Crystal record: Cu2CdSiSTe2Se (Cm)

This crystal was built from Cu2CdGeSTe3 (Cm) by replacing Ge by Si, then replacing 33.3% of the Te by Se in an ordered pattern.

How was it computed?
We optimised the atoms and lattice with plane-wave HSE06 in our DFT code, keeping the symmetry. For comparison we relaxed it with r2SCAN (our DFT code) and the machine-learned potential PET-OMat-S.

Computing times, on virtual CPUs of a shared AMD EPYC server
Method | k-points | One run
HSE06 (our DFT code) | 4×4×4 | 2 min on 2 CPUs
r2SCAN (our DFT code) | 5×5×5 | 1.8 min on 1 CPU
TPSS (VASP) | 5×5×5 | not given
DD-RSH-CAM (our DFT code) | 3×3×3 | 1.9 min on 1 CPU
PET-OMat-S | n/a | under 1 s on 1 CPU
One run is the wall time to compute the 8-atom cell from scratch, at fixed geometry with those k-points, plus any analysis of its bands, orbitals and charges, which differs between methods. One run of DD-RSH-CAM (our DFT code) leaves out the run for its permittivity. Semilocal runs correct the energies, forces and stresses of HSE06 (our DFT code) for a coarse k-mesh, and a single run's time leaves them out.

Spin-orbit coupling is left out of the properties listed below, though the crystal holds Te. The formation energy's elemental references include the S8 molecule.

Where are the atoms?
data_Cu2CdSiSTe2Se
_symmetry_space_group_name_H-M 'Cm'
_symmetry_Int_Tables_number 8
_cell_length_a 8.278
_cell_length_b 8.424
_cell_length_c 6.955
_cell_angle_alpha 90
_cell_angle_beta 126.02
_cell_angle_gamma 90
loop_
_atom_site_label
_atom_site_fract_x
_atom_site_fract_y
_atom_site_fract_z
S1 0.915 0 0.7751
Cu1 0.4931 0.2638 0.9872
Si1 0.0119 0 0.5457
Cd1 0.5208 0 0.5447
Se1 0.3578 0 0.7913
Te1 0.3772 0.2712 0.261

What does the calculation predict?
Band gap (eV): HSE06 gives 1.26, r2SCAN gives 0.65
Formation energy (eV/atom): HSE06 gives −0.420, r2SCAN gives −0.362, PET-OMat-S gives −0.285
Volume per atom (Å³): HSE06 gives 24.52, r2SCAN gives 24.20, PET-OMat-S gives 24.80
Bulk modulus (GPa): PET-OMat-S gives 54

Local-orbital LDA in the program CP2K disagrees on the band gap, giving 0.28 eV. PBEsol in our DFT code disagrees on the band gap, giving 0.29 eV.

What is known of its stability?
At 0 K, HSE06 finds no imaginary vibration at the zone centre. Its HSE06 energy of mixing from Cu2CdSiSTe3 and Cu2CdSiSSe3 in the Cm structure is +17 meV/atom.